Relaxed structures: BP

In strained BP, one B atom in 16 was replaced by Be, Si or Ge. All runs used one cell of 32 atoms, in which the atoms and the lattice normal to the strained plane relaxed.

Be substituting for B in BP (I-4m2), under +1.5% of biaxial strain in the (001) plane, 1 in 16, relaxed in PBE:
{"group": "I-42m", "cell": {"a": 9.233, "c": 9.09}, "sites": [["B", "2b", 0, 0, 0.5], ["B", "4c", 0, 0.5, 0], ["B", "8i", 0.2481, 0.2481, 0.4989], ["B", "16j", 0.0009, 0.2516, 0.7485], ["Be", "2a", 0, 0, 0], ["P", "8i", 0.1237, 0.1237, 0.3748], ["P", "8i", 0.1303, 0.1303, 0.8703], ["P", "16j", 0.124, 0.3749, 0.1239]]}

Si substituting for B in BP (I-4m2), under +1.5% of biaxial strain in the (001) plane, 1 in 16, relaxed in PBE:
{"group": "I-42m", "cell": {"a": 9.233, "c": 9.156}, "sites": [["B", "2b", 0, 0, 0.5], ["B", "4c", 0, 0.5, 0], ["B", "8i", 0.2465, 0.2465, 0.5003], ["B", "16j", 0.0003, 0.2533, 0.2533], ["P", "8i", 0.1232, 0.1232, 0.3755], ["P", "8i", 0.1378, 0.1378, 0.8624], ["P", "16j", 0.1233, 0.3755, 0.1232], ["Si", "2a", 0, 0, 0]]}

Ge substituting for B in BP (I-4m2), under +1.5% of biaxial strain in the (001) plane, 1 in 16, relaxed in PBE:
{"group": "I-42m", "cell": {"a": 9.233, "c": 9.169}, "sites": [["B", "2b", 0, 0, 0.5], ["B", "4c", 0, 0.5, 0], ["B", "8i", 0.2459, 0.2459, 0.5], ["B", "16j", 0.0001, 0.2539, 0.7462], ["Ge", "2a", 0, 0, 0], ["P", "8i", 0.1228, 0.1228, 0.3754], ["P", "8i", 0.1409, 0.1409, 0.8594], ["P", "16j", 0.1229, 0.3755, 0.1228]]}
